Crystal record: Ca2ZnAs2 (I4/mmm)

This crystal was derived from Ca2ZnN2 (I4/mmm) by replacing N by As.

The geometry is from PBEsol (VASP, 520 eV cutoff) under symmetry constraints. Single-point runs followed with G0W0@PBEsol (VASP) and r2SCAN (GPAW). Values from the machine-learned potential PET-OMAD-S follow a separate relaxation.

Computing times, on virtual CPUs of a shared server
Method | k-points | One run
PBEsol (VASP) | 6×6×6 | not given
r2SCAN (GPAW) | 6×6×6 | 15 min on 4 CPUs
HSE06@PBE (GPAW) | 4×4×4 | 9.3 min on 4 CPUs
G0W0@PBEsol (VASP) | 3×3×3 | not given
PET-OMAD-S | n/a | under 1 s on 1 CPU
One run is the wall time to compute the 5-atom cell from scratch, at fixed geometry with those k-points, plus any analysis of its bands, orbitals and charges, which differs between methods.

The G0W0@PBEsol k-mesh misses a band edge, which was reached by a step of 0.32 eV along the PBEsol bands.

The crystal is tetragonal (I4/mmm). Its primitive cell in POSCAR format:
Ca2ZnAs2
1.0
0 -4.2212 0
-4.2212 0 0
2.1106 -2.1106 -7.6652
As Ca Zn
2 2 1
Direct
0.8514 0.1486 0.2972
0.1486 0.8514 0.7028
0.6611 0.3389 0.6778
0.3389 0.6611 0.3222
0 0 0

Ca has 5 As at 2.92 to 2.99 Å.

Property | Method and value
Band gap (eV) | PBEsol gives 0.14, G0W0@PBEsol gives 0.82, r2SCAN gives 0.42
Formation energy (eV/atom) | PBEsol gives −0.793, PET-OMAD-S gives −0.813
Volume per atom (Å³) | PBEsol gives 27.32, PET-OMAD-S gives 27.08
Highest TO phonon at Γ (cm⁻¹) | PBEsol gives 330, PET-OMAD-S gives 337

At 0 K, PBEsol finds it unstable against strain, though PBE+D3(BJ) in the program GPAW finds no imaginary vibration at the zone centre.